Relaxed structures: Co3Ni

One point defect at a time was put into Co3Ni: Co vacancy; Ni vacancy; H interstitial. The perfect cell has 24 atoms. Its lattice was held, and the atoms relaxed.

Co3Ni (P63/mmc), spin-polarized, relaxed in r2SCAN:
{"group": "P6_3/mmc", "cell": {"a": 4.949, "c": 3.997}, "sites": [["Co", "6h", 0.1651, 0.3301, 0.75], ["Ni", "2c", "1/3", "2/3", 0.25]]}

A neutral Co vacancy in Co3Ni (P63/mmc), 24-atom cell, spin-polarized, relaxed in r2SCAN:
23
Lattice="2.4746 -4.2861 -3.997 -4.9492 0 -3.997 2.4746 4.2861 -3.997" pbc="T T T"
Co -0.008 -1.414 -8.994
Co -1.236 0.706 -8.999
Co 1.228 0.698 -8.983
Co -2.475 -2.858 -6.995
Ni -0.003 -2.829 -6.951
Co -1.214 -0.713 -6.973
Co 1.227 -0.721 -6.973
Co 3.726 -0.71 -6.993
Ni -2.475 1.424 -6.995
Co 0.004 1.416 -7.005
Ni 2.478 1.457 -7.039
Co -1.251 3.576 -6.997
Co 1.246 -3.588 -5.006
Ni -2.454 -1.427 -5.01
Ni 2.454 -1.427 -4.982
Co -3.713 0.706 -4.99
Co -1.227 0.702 -4.979
Co 1.227 0.702 -5.014
Ni 0 2.863 -4.996
Co 2.483 2.872 -4.996
Co -1.227 -0.721 -3.02
Co 1.214 -0.713 -3.02
Co -0.004 1.416 -2.988

A neutral Co vacancy in Co3Ni (P63/mmc), 24-atom cell, spin-polarized, relaxed in PBEsol:
23
Lattice="2.4548 -4.2519 -3.9739 -4.9096 0 -3.9739 2.4548 4.2519 -3.9739" pbc="T T T"
Co 0.009 -1.408 -8.943
Co -1.224 0.697 -8.935
Co 1.229 0.717 -8.933
Co -2.455 -2.835 -6.954
Co 3.689 -0.701 -6.951
Ni -2.455 1.417 -6.954
Co 0.01 1.409 -6.963
Ni 2.457 1.43 -6.963
Co -1.234 3.551 -6.958
Ni -0.002 -2.821 -6.946
Co -1.199 -0.71 -6.937
Co 1.204 -0.712 -6.931
Co 1.226 -3.535 -4.976
Ni -2.454 -1.416 -4.975
Ni 2.454 -1.416 -4.959
Co -3.685 0.697 -4.973
Co -1.211 0.686 -4.964
Co 1.211 0.686 -4.971
Ni 0 2.84 -4.967
Co 2.446 2.844 -4.966
Co -1.204 -0.712 -3.004
Co 1.199 -0.71 -2.998
Co -0.01 1.409 -2.972

A neutral Ni vacancy in Co3Ni (P63/mmc), 24-atom cell, spin-polarized, relaxed in r2SCAN:
{"group": "R32", "cell": {"a": 8.572, "c": 11.991}, "sites": [["Co", "9d", 0, 0.5032, 0], ["Co", "9e", 0, 0.8327, 0.5], ["Co", "18f", 0.0001, 0.8342, 0.1639], ["Co", "18f", 0.0027, 0.502, 0.6662], ["Ni", "6c", 0, 0, 0.3329], ["Ni", "9e", 0, 0.3334, 0.5]]}

A neutral Ni vacancy in Co3Ni (P63/mmc), 24-atom cell, spin-polarized, relaxed in PBEsol:
{"group": "R32", "cell": {"a": 8.504, "c": 11.922}, "sites": [["Co", "9d", 0, 0.5025, 0], ["Co", "9e", 0, 0.832, 0.5], ["Co", "18f", 0, 0.8352, 0.1648], ["Co", "18f", 0.0027, 0.5019, 0.6663], ["Ni", "6c", 0, 0, 0.3334], ["Ni", "9e", 0, 0.3337, 0.5]]}

A neutral H interstitial in Co3Ni (P63/mmc), 24-atom cell, spin-polarized, relaxed in r2SCAN:
{"group": "P-1", "cell": {"a": 6.362, "b": 6.362, "c": 6.362, "alpha": 84.71, "beta": 84.71, "gamma": 84.71}, "sites": [["Co", "2i", 0.0819, 0.7516, 0.9165], ["Co", "2i", 0.0823, 0.918, 0.2479], ["Co", "2i", 0.0835, 0.2507, 0.4151], ["Co", "2i", 0.2477, 0.0839, 0.9193], ["Co", "2i", 0.2498, 0.4157, 0.0846], ["Co", "2i", 0.2505, 0.5813, 0.4163], ["Co", "2i", 0.4131, 0.0869, 0.2441], ["Co", "2i", 0.4146, 0.2577, 0.5836], ["Co", "2i", 0.4175, 0.5826, 0.7498], ["H", "1f", 0.5, 0, 0.5], ["Ni", "2i", 0.0828, 0.4168, 0.7505], ["Ni", "2i", 0.2477, 0.9159, 0.5838], ["Ni", "2i", 0.4161, 0.7495, 0.0833]]}

A neutral H interstitial in Co3Ni (P63/mmc), 24-atom cell, spin-polarized, relaxed in PBEsol:
{"group": "P-1", "cell": {"a": 6.316, "b": 6.316, "c": 6.316, "alpha": 84.62, "beta": 84.62, "gamma": 84.62}, "sites": [["Co", "2i", 0.0822, 0.7509, 0.9168], ["Co", "2i", 0.0826, 0.9173, 0.2483], ["Co", "2i", 0.0835, 0.251, 0.4154], ["Co", "2i", 0.248, 0.0838, 0.9187], ["Co", "2i", 0.2498, 0.4161, 0.0842], ["Co", "2i", 0.2501, 0.5818, 0.4162], ["Co", "2i", 0.414, 0.0861, 0.2445], ["Co", "2i", 0.4149, 0.2565, 0.5842], ["Co", "2i", 0.4174, 0.5826, 0.7501], ["H", "1f", 0.5, 0, 0.5], ["Ni", "2i", 0.083, 0.4168, 0.7503], ["Ni", "2i", 0.2461, 0.9155, 0.5844], ["Ni", "2i", 0.4163, 0.7498, 0.0832]]}
